Relaxed structures: Ta8Ir

One point defect at a time was put into Ta8Ir: Ta vacancy (14-fold site); Ir-on-Ta antisite (14-fold site); Ta vacancy (8-fold site). The perfect cell has 27 atoms. Its lattice was held, and the atoms relaxed.

Ta8Ir (I4/mmm), relaxed in r2SCAN+SOC:
{"group": "I4/mmm", "cell": {"a": 9.733, "c": 3.316}, "sites": [["Ir", "2a", 0, 0, 0], ["Ta", "8h", 0.1646, 0.1646, 0.5], ["Ta", "8i", 0, 0.3328, 0]]}

A neutral Ta vacancy (14-fold site) in Ta8Ir (I4/mmm), 27-atom cell, relaxed in r2SCAN:
{"group": "Fmm2", "cell": {"a": 9.963, "b": 13.756, "c": 13.756}, "sites": [["Ir", "4a", 0, 0, 0.3321], ["Ir", "8d", 0.1767, 0, 0.8369], ["Ta", "4a", 0, 0, 0.9976], ["Ta", "8c", 0, 0.1562, 0.8346], ["Ta", "8c", 0, 0.1689, 0.495], ["Ta", "8c", 0, 0.1699, 0.1667], ["Ta", "8d", 0.1623, 0, 0.1695], ["Ta", "8d", 0.1637, 0, 0.5019], ["Ta", "16e", 0.1585, 0.1572, 0.6656], ["Ta", "16e", 0.1665, 0.1664, 0.3315], ["Ta", "16e", 0.1689, 0.1661, 0.001]]}

A neutral Ta vacancy (14-fold site) in Ta8Ir (I4/mmm), 27-atom cell, relaxed in PBEsol:
{"group": "Fmm2", "cell": {"a": 9.91, "b": 13.663, "c": 13.663}, "sites": [["Ir", "4a", 0, 0, 0.3322], ["Ir", "8d", 0.1741, 0, 0.8364], ["Ta", "4a", 0, 0, 0.998], ["Ta", "8c", 0, 0.1574, 0.8343], ["Ta", "8c", 0, 0.1682, 0.4952], ["Ta", "8c", 0, 0.1693, 0.1669], ["Ta", "8d", 0.1631, 0, 0.1694], ["Ta", "8d", 0.1639, 0, 0.5013], ["Ta", "16e", 0.1592, 0.158, 0.6661], ["Ta", "16e", 0.1666, 0.1661, 0.3316], ["Ta", "16e", 0.1687, 0.1659, 0.0009]]}

A neutral Ir-on-Ta antisite (14-fold site) in Ta8Ir (I4/mmm), 27-atom cell, relaxed in r2SCAN:
{"group": "Fmm2", "cell": {"a": 9.963, "b": 13.756, "c": 13.756}, "sites": [["Ir", "4a", 0, 0, 0.3322], ["Ir", "4a", 0, 0, 0.6589], ["Ir", "8d", 0.1838, 0, 0.837], ["Ta", "4a", 0, 0, 0.9971], ["Ta", "8c", 0, 0.155, 0.8327], ["Ta", "8c", 0, 0.1677, 0.1677], ["Ta", "8c", 0, 0.1687, 0.498], ["Ta", "8d", 0.1642, 0, 0.499], ["Ta", "8d", 0.1647, 0, 0.1686], ["Ta", "16e", 0.1642, 0.1677, 0.3334], ["Ta", "16e", 0.1653, 0.1634, 0.6676], ["Ta", "16e", 0.1674, 0.166, 0.0005]]}

A neutral Ir-on-Ta antisite (14-fold site) in Ta8Ir (I4/mmm), 27-atom cell, relaxed in PBEsol:
{"group": "Fmm2", "cell": {"a": 9.91, "b": 13.663, "c": 13.663}, "sites": [["Ir", "4a", 0, 0, 0.3319], ["Ir", "4a", 0, 0, 0.6608], ["Ir", "8d", 0.182, 0, 0.8364], ["Ta", "4a", 0, 0, 0.997], ["Ta", "8c", 0, 0.1556, 0.8326], ["Ta", "8c", 0, 0.1674, 0.1678], ["Ta", "8c", 0, 0.168, 0.4981], ["Ta", "8d", 0.1639, 0, 0.4991], ["Ta", "8d", 0.1651, 0, 0.1682], ["Ta", "16e", 0.1642, 0.1675, 0.3334], ["Ta", "16e", 0.1654, 0.1634, 0.6678], ["Ta", "16e", 0.1674, 0.1659, 0.0003]]}

A neutral Ta vacancy (8-fold site) in Ta8Ir (I4/mmm), 27-atom cell, relaxed in r2SCAN:
{"group": "Imm2", "cell": {"a": 9.727, "b": 9.963, "c": 9.727}, "sites": [["Ir", "2b", 0, 0.5, 0.0019], ["Ir", "4d", 0, 0.1833, 0.9998], ["Ta", "2b", 0, 0.5, 0.6717], ["Ta", "4c", 0.1531, 0, 0.8395], ["Ta", "4c", 0.1635, 0, 0.1581], ["Ta", "4c", 0.1696, 0, 0.502], ["Ta", "4d", 0, 0.1639, 0.3298], ["Ta", "4d", 0, 0.1702, 0.6652], ["Ta", "8e", 0.1619, 0.3369, 0.4956], ["Ta", "8e", 0.1622, 0.3428, 0.1719], ["Ta", "8e", 0.1684, 0.3325, 0.8338]]}

A neutral Ta vacancy (8-fold site) in Ta8Ir (I4/mmm), 27-atom cell, relaxed in PBEsol:
{"group": "Imm2", "cell": {"a": 9.661, "b": 9.91, "c": 9.661}, "sites": [["Ir", "2b", 0, 0.5, 0.001], ["Ir", "4d", 0, 0.1824, 0], ["Ta", "2b", 0, 0.5, 0.6708], ["Ta", "4c", 0.1539, 0, 0.8393], ["Ta", "4c", 0.1635, 0, 0.1583], ["Ta", "4c", 0.1699, 0, 0.5022], ["Ta", "4d", 0, 0.1642, 0.3298], ["Ta", "4d", 0, 0.1699, 0.6658], ["Ta", "8e", 0.1624, 0.3423, 0.1718], ["Ta", "8e", 0.1628, 0.3361, 0.496], ["Ta", "8e", 0.1682, 0.333, 0.8335]]}

A neutral Ta vacancy (8-fold site) in Ta8Ir (I4/mmm), 27-atom cell, relaxed in r2SCAN+SOC:
{"group": "Imm2", "cell": {"a": 9.733, "b": 9.947, "c": 9.733}, "sites": [["Ir", "2b", 0, 0.5, 0.0015], ["Ir", "4d", 0, 0.1844, 0], ["Ta", "2b", 0, 0.5, 0.6717], ["Ta", "4c", 0.1525, 0, 0.84], ["Ta", "4c", 0.1632, 0, 0.1578], ["Ta", "4c", 0.1694, 0, 0.502], ["Ta", "4d", 0, 0.1637, 0.3299], ["Ta", "4d", 0, 0.1704, 0.6651], ["Ta", "8e", 0.1618, 0.3371, 0.4954], ["Ta", "8e", 0.1622, 0.343, 0.172], ["Ta", "8e", 0.1684, 0.3327, 0.8339]]}
